Relaxed structures: CePdSb

Films of CePdSb with (11-20) faces were cut to different thicknesses. Each has the bulk's composition, and bare surfaces. The in-plane lattice was held at the bulk's, and all atoms relaxed.

The (11-20) surface of CePdSb (P63/mmc), 4.6 Å film, spin-polarized, relaxed in PBEsol:
12
Lattice="7.7776 0 0 0 7.8896 0 0 0 15.2775" pbc="T T F"
Sb 1.944 1.405 6.175
Sb 5.833 6.484 6.175
Pd 5.833 1.292 6.707
Pd 1.944 6.598 6.707
Ce 0 3.945 6.966
Ce 3.889 3.945 6.966
Ce 0 0 8.312
Ce 3.889 0 8.312
Pd 1.944 2.653 8.57
Pd 5.833 5.237 8.57
Sb 5.833 2.539 9.102
Sb 1.944 5.35 9.102

The (11-20) surface of CePdSb (P63/mmc), 6.8 Å film, spin-polarized, relaxed in PBEsol:
18
Lattice="7.7776 0 0 0 7.8896 0 0 0 17.5551" pbc="T T F"
Sb 1.944 1.457 6.291
Sb 5.833 6.433 6.291
Ce 0 3.945 6.66
Ce 3.889 3.945 6.66
Pd 5.833 1.12 6.804
Pd 1.944 6.77 6.804
Ce 0 0 8.778
Ce 3.889 0 8.778
Pd 1.944 2.449 8.778
Sb 5.833 2.78 8.778
Sb 1.944 5.11 8.778
Pd 5.833 5.44 8.778
Pd 5.833 1.12 10.751
Pd 1.944 6.77 10.751
Ce 0 3.945 10.895
Ce 3.889 3.945 10.895
Sb 1.944 1.457 11.264
Sb 5.833 6.433 11.264

The (11-20) surface of CePdSb (P63/mmc), 9.1 Å film, spin-polarized, relaxed in PBEsol:
24
Lattice="7.7776 0 0 0 7.8896 0 0 0 19.8326" pbc="T T F"
Sb 1.944 1.436 6.216
Sb 5.833 6.454 6.216
Pd 5.833 1.184 6.761
Ce 0 3.945 6.772
Ce 3.889 3.945 6.772
Pd 1.944 6.706 6.761
Ce 0 0 8.554
Ce 3.889 0 8.554
Pd 1.944 2.573 8.659
Pd 5.833 5.317 8.659
Sb 5.833 2.691 8.924
Sb 1.944 5.198 8.924
Sb 1.944 1.254 10.909
Sb 5.833 6.636 10.909
Pd 5.833 1.372 11.174
Pd 1.944 6.518 11.174
Ce 0 3.945 11.279
Ce 3.889 3.945 11.279
Ce 0 0 13.061
Ce 3.889 0 13.061
Pd 1.944 2.761 13.072
Pd 5.833 5.128 13.072
Sb 5.833 2.509 13.616
Sb 1.944 5.38 13.616
